CsKNa2Zn4P4 (I4mm)

This crystal was derived from KNaMg2Bi2 (P4mm) by replacing 50% of the K by Cs in an ordered pattern, then replacing Bi by P, then replacing Mg by Zn.

How was it computed?
r2SCAN: meta-GGA DFT (VASP), gave the structure
HSE06: hybrid DFT (Quantum ESPRESSO), at the r2SCAN geometry
PBEsol: plane-wave DFT (VASP), relaxed for itself

Computing times, on virtual CPUs of a shared Intel Xeon server
Method | k-points | One run
r2SCAN (VASP) | 4×4×4 | not given
PBEsol (VASP) | 4×4×4 | not given
LAK (VASP) | 4×4×4 | not given
HSE06 (Quantum ESPRESSO) | 2×2×2 | 14 min on 16 CPUs
M06-SX (VASP) | 2×2×2 | not given
One run is the wall time to compute the 12-atom cell from scratch, at fixed geometry with those k-points, plus any analysis of its bands, orbitals and charges, which differs between methods.

The formation energy's elemental references include orthorhombic P.

Where are the atoms?
data_CsKNa2Zn4P4
_symmetry_space_group_name_H-M 'I4mm'
_symmetry_Int_Tables_number 107
_cell_length_a 5.778
_cell_length_b 5.778
_cell_length_c 16.649
_cell_angle_alpha 90
_cell_angle_beta 90
_cell_angle_gamma 90
loop_
_atom_site_label
_atom_site_fract_x
_atom_site_fract_y
_atom_site_fract_z
Na1 0 0.5 0.1817
Zn1 0.2519 0.2519 0.3163
Cs1 0 0 0.0105
K1 0 0 0.4894
P1 0 0 0.2288
P2 0 0 0.7224
P3 0 0.5 0.3978

What does the calculation predict?
Property | Method and value
Band gap (eV) | r2SCAN gives 0.93, HSE06 gives 1.15, PBEsol gives 0.56
Formation energy (eV/atom) | r2SCAN gives −0.493, PBEsol gives −0.384
Volume per atom (Å³) | r2SCAN gives 23.16, PBEsol gives 22.48
Harmonic-mean electron mass (m_e) | r2SCAN gives 0.160, PBEsol gives 0.112

In r2SCAN the gap is nearly direct; the valence edge is mainly P p.

What is known of its stability?
At 0 K, the machine-learned potential PET-OMAD-S finds no imaginary vibration in a supercell of 48 atoms.